Relaxed structures: CoCr2Te4

Films of CoCr2Te4 were cut with (001) or (110) faces. Each has the bulk's composition, and bare surfaces. Indices refer to the conventional cell of the ordered crystal (C2/m). The in-plane lattice was held at the bulk's, and all atoms relaxed.

CoCr2Te4 (C2/m), spin-polarized, relaxed in r2SCAN:
{"group": "C2/m", "cell": {"a": 13.538, "b": 4.031, "c": 6.896, "beta": 120.39}, "sites": [["Co", "2a", 0, 0, 0], ["Cr", "4i", 0.2458, 0.5, 0.7336], ["Te", "4i", 0.1199, 0, 0.4539], ["Te", "4i", 0.1261, 0.5, 0.964]]}

CoCr2Te4 (C2/m), spin-polarized, relaxed in PBEsol:
{"group": "C2/m", "cell": {"a": 13.032, "b": 3.942, "c": 6.732, "beta": 120.46}, "sites": [["Co", "2a", 0, 0, 0], ["Cr", "4i", 0.2459, 0.5, 0.7302], ["Te", "4i", 0.115, 0, 0.4509], ["Te", "4i", 0.1238, 0.5, 0.9621]]}

The (001) surface of CoCr2Te4 (C2/m), 11.6 Å film, spin-polarized, relaxed in r2SCAN:
14
Lattice="4.0303 0 0 -2.0151 6.7679 0 0 0 24.0343" pbc="T T F"
Te 2.015 3.001 6.456
Cr 2.015 0.746 7.68
Te 0 4.997 8.746
Co 2.015 3.242 9.091
Te 0 1.344 9.314
Cr 2.015 5.686 10.623
Te 2.015 3.234 11.754
Te 0 6.427 12.28
Cr 0 3.975 13.411
Te 0 1.55 14.72
Co 0 6.419 14.944
Te 2.015 4.665 15.288
Cr 2.015 2.147 16.354
Te 0 6.66 17.578

The (001) surface of CoCr2Te4 (C2/m), 11.6 Å film, spin-polarized, relaxed in PBEsol:
14
Lattice="3.9424 0 0 -1.9712 6.5159 0 0 0 24.0343" pbc="T T F"
Te 1.971 3.008 6.603
Cr 1.971 0.751 7.732
Te 0 4.79 8.817
Co 1.971 3.132 9.184
Te 0 1.312 9.371
Cr 1.971 5.454 10.676
Te 1.971 3.05 11.766
Te 0 6.252 12.268
Cr 0 3.847 13.359
Te 0 1.474 14.663
Co 0 6.169 14.85
Te 1.971 4.511 15.218
Cr 1.971 2.035 16.302
Te 0 6.294 17.431

The (110) surface of CoCr2Te4 (C2/m), 11.2 Å film, spin-polarized, relaxed in r2SCAN:
21
Lattice="6.8956 -0.0208 0 -3.4036 6.1872 0 0 0 23.2388" pbc="T T F"
Te -2.4 5.706 6.441
Te 2.017 2.923 6.987
Cr -0.097 4.486 7.11
Co 0.107 1.422 7.984
Te 4.593 0.291 8.237
Cr 3.286 4.763 8.695
Te -1.167 3.458 9.284
Te 1.079 0.654 10.238
Cr 0.115 5.57 10.605
Te 2.275 4.034 11.111
Co -0.008 2.711 11.619
Te 4.605 1.368 12.128
Cr 3.361 6.018 12.634
Te -1.095 4.768 13
Te 1.15 1.964 13.955
Cr 3.593 0.638 14.544
Te 2.287 5.11 15.002
Co -0.123 4 15.255
Cr 0.08 0.936 16.128
Te 4.862 2.479 16.252
Te -1.019 5.904 16.798

The (110) surface of CoCr2Te4 (C2/m), 11.2 Å film, spin-polarized, relaxed in PBEsol:
21
Lattice="6.7322 0.001 0 -3.3041 5.9519 0 0 0 23.2388" pbc="T T F"
Te -2.349 5.485 6.603
Te 2.028 2.706 7.214
Cr -0.059 4.234 7.211
Co 0.073 1.359 8.148
Te 4.449 0.342 8.25
Cr 3.174 4.63 8.783
Te -1.14 3.293 9.366
Te 1.057 0.625 10.281
Cr 0.152 5.359 10.6
Te 2.244 3.847 11.152
Co 0 2.613 11.619
Te 4.489 1.379 12.087
Cr 3.276 5.819 12.639
Te -1.057 4.6 12.958
Te 1.141 1.932 13.873
Cr 3.559 0.596 14.456
Te 2.284 4.884 14.989
Co -0.072 3.866 15.091
Cr 0.06 0.991 16.027
Te 4.705 2.52 16.025
Te -0.955 5.692 16.636
